Relaxed structures: Zr6FeBi2

In Zr6FeBi2, every Zr atom was replaced by Nb or Ta. Each began in the structure of Zr6FeBi2, and the atoms and the lattice relaxed within its symmetry.

Zr6FeBi2 (P-62m), relaxed in r2SCAN (our DFT code):
{"group": "P-62m", "cell": {"a": 7.926, "c": 3.653}, "sites": [["Bi", "2d", "1/3", "2/3", 0.5], ["Fe", "1a", 0, 0, 0], ["Zr", "3f", 0, 0.6086, 0], ["Zr", "3g", 0, 0.2347, 0.5]]}

Zr6FeBi2 (P-62m), relaxed in PBEsol (our DFT code):
{"group": "P-62m", "cell": {"a": 7.859, "c": 3.599}, "sites": [["Bi", "2d", "1/3", "2/3", 0.5], ["Fe", "1a", 0, 0, 0], ["Zr", "3f", 0, 0.6093, 0], ["Zr", "3g", 0, 0.236, 0.5]]}

Zr6FeBi2 (P-62m), relaxed in WC (GPAW):
{"group": "P-62m", "cell": {"a": 7.853, "c": 3.61}, "sites": [["Bi", "2d", "1/3", "2/3", 0.5], ["Fe", "1a", 0, 0, 0], ["Zr", "3f", 0, 0.6092, 0], ["Zr", "3g", 0, 0.2361, 0.5]]}

Zr6FeBi2 (P-62m), relaxed in r2SCAN+rVV10 (VASP):
{"group": "P-62m", "cell": {"a": 7.914, "c": 3.639}, "sites": [["Bi", "2d", "1/3", "2/3", 0.5], ["Fe", "1a", 0, 0, 0], ["Zr", "3f", 0, 0.6085, 0], ["Zr", "3g", 0, 0.2351, 0.5]]}

Zr6FeBi2 (P-62m), relaxed in r2SCAN-L (VASP):
{"group": "P-62m", "cell": {"a": 7.942, "c": 3.65}, "sites": [["Bi", "2d", "1/3", "2/3", 0.5], ["Fe", "1a", 0, 0, 0], ["Zr", "3f", 0, 0.6096, 0], ["Zr", "3g", 0, 0.2354, 0.5]]}

Zr6FeBi2 (P-62m), relaxed in HSE06 (our DFT code):
{"group": "P-62m", "cell": {"a": 7.929, "c": 3.607}, "sites": [["Bi", "2d", "1/3", "2/3", 0.5], ["Fe", "1a", 0, 0, 0], ["Zr", "3f", 0, 0.6064, 0], ["Zr", "3g", 0, 0.2351, 0.5]]}

Nb6FeBi2 (P-62m), relaxed in PBEsol (our DFT code):
{"group": "P-62m", "cell": {"a": 7.486, "c": 3.428}, "sites": [["Bi", "2d", "1/3", "2/3", 0.5], ["Fe", "1a", 0, 0, 0], ["Nb", "3f", 0, 0.6234, 0], ["Nb", "3g", 0, 0.2376, 0.5]]}

Nb6FeBi2 (P-62m), relaxed in r2SCAN+rVV10 (VASP):
{"group": "P-62m", "cell": {"a": 7.535, "c": 3.471}, "sites": [["Bi", "2d", "1/3", "2/3", 0.5], ["Fe", "1a", 0, 0, 0], ["Nb", "3f", 0, 0.6208, 0], ["Nb", "3g", 0, 0.2371, 0.5]]}

Nb6FeBi2 (P-62m), relaxed in r2SCAN-L (VASP):
{"group": "P-62m", "cell": {"a": 7.555, "c": 3.47}, "sites": [["Bi", "2d", "1/3", "2/3", 0.5], ["Fe", "1a", 0, 0, 0], ["Nb", "3f", 0, 0.6233, 0], ["Nb", "3g", 0, 0.237, 0.5]]}

Nb6FeBi2 (P-62m), relaxed in HSE06 (our DFT code):
{"group": "P-62m", "cell": {"a": 7.461, "c": 3.47}, "sites": [["Bi", "2d", "1/3", "2/3", 0.5], ["Fe", "1a", 0, 0, 0], ["Nb", "3f", 0, 0.6177, 0], ["Nb", "3g", 0, 0.2349, 0.5]]}

Ta6FeBi2 (P-62m), unstable to distortion according to a learned potential, relaxed in r2SCAN (our DFT code):
{"group": "P-62m", "cell": {"a": 7.491, "c": 3.462}, "sites": [["Bi", "2d", "1/3", "2/3", 0.5], ["Fe", "1a", 0, 0, 0], ["Ta", "3f", 0, 0.6244, 0], ["Ta", "3g", 0, 0.2367, 0.5]]}

Ta6FeBi2 (P-62m), unstable to distortion according to a learned potential, relaxed in WC (GPAW):
{"group": "P-62m", "cell": {"a": 7.487, "c": 3.439}, "sites": [["Bi", "2d", "1/3", "2/3", 0.5], ["Fe", "1a", 0, 0, 0], ["Ta", "3f", 0, 0.6274, 0], ["Ta", "3g", 0, 0.2378, 0.5]]}

Ta6FeBi2 (P-62m), unstable to distortion according to a learned potential, relaxed in r2SCAN+rVV10 (VASP):
{"group": "P-62m", "cell": {"a": 7.493, "c": 3.452}, "sites": [["Bi", "2d", "1/3", "2/3", 0.5], ["Fe", "1a", 0, 0, 0], ["Ta", "3f", 0, 0.6247, 0], ["Ta", "3g", 0, 0.2369, 0.5]]}

Ta6FeBi2 (P-62m), unstable to distortion according to a learned potential, relaxed in r2SCAN-L (VASP):
{"group": "P-62m", "cell": {"a": 7.531, "c": 3.463}, "sites": [["Bi", "2d", "1/3", "2/3", 0.5], ["Fe", "1a", 0, 0, 0], ["Ta", "3f", 0, 0.6266, 0], ["Ta", "3g", 0, 0.2372, 0.5]]}

Ta6FeBi2 (P-62m), held on the lattice of Zr6FeBi2, relaxed in r2SCAN (our DFT code):
{"group": "P-62m", "cell": {"a": 7.926, "c": 3.653}, "sites": [["Bi", "2d", "1/3", "2/3", 0.5], ["Fe", "1a", 0, 0, 0], ["Ta", "3f", 0, 0.6695, 0], ["Ta", "3g", 0, 0.2271, 0.5]]}

Ta6FeBi2 (P-62m), held on the lattice of Zr6FeBi2, relaxed in PBEsol (our DFT code):
{"group": "P-62m", "cell": {"a": 7.858, "c": 3.599}, "sites": [["Bi", "2d", "1/3", "2/3", 0.5], ["Fe", "1a", 0, 0, 0], ["Ta", "3f", 0, 0.6569, 0], ["Ta", "3g", 0, 0.2277, 0.5]]}

Ta6FeBi2 (P-62m), held on the lattice of Zr6FeBi2, relaxed in r2SCAN+rVV10 (VASP):
{"group": "P-62m", "cell": {"a": 7.915, "c": 3.638}, "sites": [["Bi", "2d", "1/3", "2/3", 0.5], ["Fe", "1a", 0, 0, 0], ["Ta", "3f", 0, 0.6616, 0], ["Ta", "3g", 0, 0.2266, 0.5]]}

Ta6FeBi2 (P-62m), held on the lattice of Zr6FeBi2, relaxed in r2SCAN-L (VASP):
{"group": "P-62m", "cell": {"a": 7.942, "c": 3.65}, "sites": [["Bi", "2d", "1/3", "2/3", 0.5], ["Fe", "1a", 0, 0, 0], ["Ta", "3f", 0, 0.6705, 0], ["Ta", "3g", 0, 0.2281, 0.5]]}

Ta6FeBi2 (P-62m), held on the lattice of Zr6FeBi2, relaxed in HSE06 (our DFT code):
{"group": "P-62m", "cell": {"a": 7.93, "c": 3.607}, "sites": [["Bi", "2d", "1/3", "2/3", 0.5], ["Fe", "1a", 0, 0, 0], ["Ta", "3f", 0, 0.6474, 0], ["Ta", "3g", 0, 0.2224, 0.5]]}
